Relaxed structures: Zr3Sn

One point defect at a time was put into Zr3Sn: Sn-on-Zr antisite; Sn vacancy. The perfect cell has 32 atoms. Its lattice was held, and the atoms relaxed.

A neutral Sn-on-Zr antisite in Zr3Sn (Pm-3n), 32-atom cell, relaxed in r2SCAN (VASP):
{"group": "I-4m2", "cell": {"a": 11.274, "c": 11.274}, "sites": [["Sn", "2a", 0, 0, 0], ["Sn", "8i", 0, 0.2505, 0.6253], ["Sn", "8i", 0, 0.2579, 0.132], ["Zr", "2b", 0, 0, 0.5], ["Zr", "2c", 0, 0.5, 0.25], ["Zr", "2d", 0, 0.5, 0.75], ["Zr", "4e", 0, 0, 0.2526], ["Zr", "4f", 0, 0.5, 0.0011], ["Zr", "16j", 0.1234, 0.249, 0.8766], ["Zr", "16j", 0.1268, 0.2482, 0.3742]]}

A neutral Sn-on-Zr antisite in Zr3Sn (Pm-3n), 32-atom cell, relaxed in PBEsol (VASP):
{"group": "I-4m2", "cell": {"a": 11.14, "c": 11.14}, "sites": [["Sn", "2a", 0, 0, 0], ["Sn", "8i", 0, 0.2506, 0.6255], ["Sn", "8i", 0, 0.257, 0.1317], ["Zr", "2b", 0, 0, 0.5], ["Zr", "2c", 0, 0.5, 0.25], ["Zr", "2d", 0, 0.5, 0.75], ["Zr", "4e", 0, 0, 0.2538], ["Zr", "4f", 0, 0.5, 0.0012], ["Zr", "16j", 0.1236, 0.249, 0.8765], ["Zr", "16j", 0.1264, 0.2486, 0.3746]]}

A neutral Sn vacancy in Zr3Sn (Pm-3n), 32-atom cell, relaxed in r2SCAN (VASP):
{"group": "Im-3", "cell": {"a": 11.274}, "sites": [["Sn", "6b", 0, 0, 0.5], ["Sn", "8c", 0.25, 0.25, 0.25], ["Zr", "24g", 0, 0.2506, 0.374], ["Zr", "24g", 0, 0.2514, 0.124]]}
